Relaxed structures: TaGeSi

A uniaxial stress strained TaGeSi along [100]. Positive strain is tensile. Indices refer to the conventional cell of the ordered crystal (Fdd2). The atoms and the rest of the lattice relaxed, so that the only stress is the imposed one.

TaGeSi (Fdd2), +0.5% uniaxial strain along [100], relaxed in r2SCAN (VASP):
{"group": "Fdd2", "cell": {"a": 4.89, "b": 8.688, "c": 8.725}, "sites": [["Ge", "8a", 0, 0, 0.5992], ["Si", "8a", 0, 0, 0.902], ["Ta", "8a", 0, 0, 0.2488]]}

TaGeSi (Fdd2), +0.5% uniaxial strain along [100], relaxed in PBEsol (GPAW):
{"group": "Fdd2", "cell": {"a": 4.887, "b": 8.734, "c": 8.568}, "sites": [["Ge", "8a", 0, 0, 0.4044], ["Si", "8a", 0, 0, 0.0942], ["Ta", "8a", 0, 0, 0.7514]]}

TaGeSi (Fdd2), +1% uniaxial strain along [100], relaxed in r2SCAN (VASP):
{"group": "Fdd2", "cell": {"a": 4.914, "b": 8.681, "c": 8.714}, "sites": [["Ge", "8a", 0, 0, 0.599], ["Si", "8a", 0, 0, 0.9023], ["Ta", "8a", 0, 0, 0.2487]]}

TaGeSi (Fdd2), +1% uniaxial strain along [100], relaxed in PBEsol (GPAW):
{"group": "Fdd2", "cell": {"a": 4.911, "b": 8.725, "c": 8.559}, "sites": [["Ge", "8a", 0, 0, 0.4046], ["Si", "8a", 0, 0, 0.094], ["Ta", "8a", 0, 0, 0.7515]]}

TaGeSi (Fdd2), +1.5% uniaxial strain along [100], relaxed in r2SCAN (VASP):
{"group": "Fdd2", "cell": {"a": 4.939, "b": 8.673, "c": 8.702}, "sites": [["Ge", "8a", 0, 0, 0.5988], ["Si", "8a", 0, 0, 0.9026], ["Ta", "8a", 0, 0, 0.2486]]}

TaGeSi (Fdd2), +1.5% uniaxial strain along [100], relaxed in PBEsol (GPAW):
{"group": "Fdd2", "cell": {"a": 4.935, "b": 8.717, "c": 8.549}, "sites": [["Ge", "8a", 0, 0, 0.4048], ["Si", "8a", 0, 0, 0.0937], ["Ta", "8a", 0, 0, 0.7515]]}

TaGeSi (Fdd2), +1.5% uniaxial strain along [100], other dimensions held, relaxed in r2SCAN (VASP):
{"group": "Fdd2", "cell": {"a": 4.939, "b": 8.694, "c": 8.743}, "sites": [["Ge", "8a", 0, 0, 0.5992], ["Si", "8a", 0, 0, 0.9021], ["Ta", "8a", 0, 0, 0.2487]]}

TaGeSi (Fdd2), +1.5% uniaxial strain along [100], other dimensions held, relaxed in PBEsol (GPAW):
{"group": "Fdd2", "cell": {"a": 4.935, "b": 8.744, "c": 8.577}, "sites": [["Ge", "8a", 0, 0, 0.4046], ["Si", "8a", 0, 0, 0.0939], ["Ta", "8a", 0, 0, 0.7515]]}
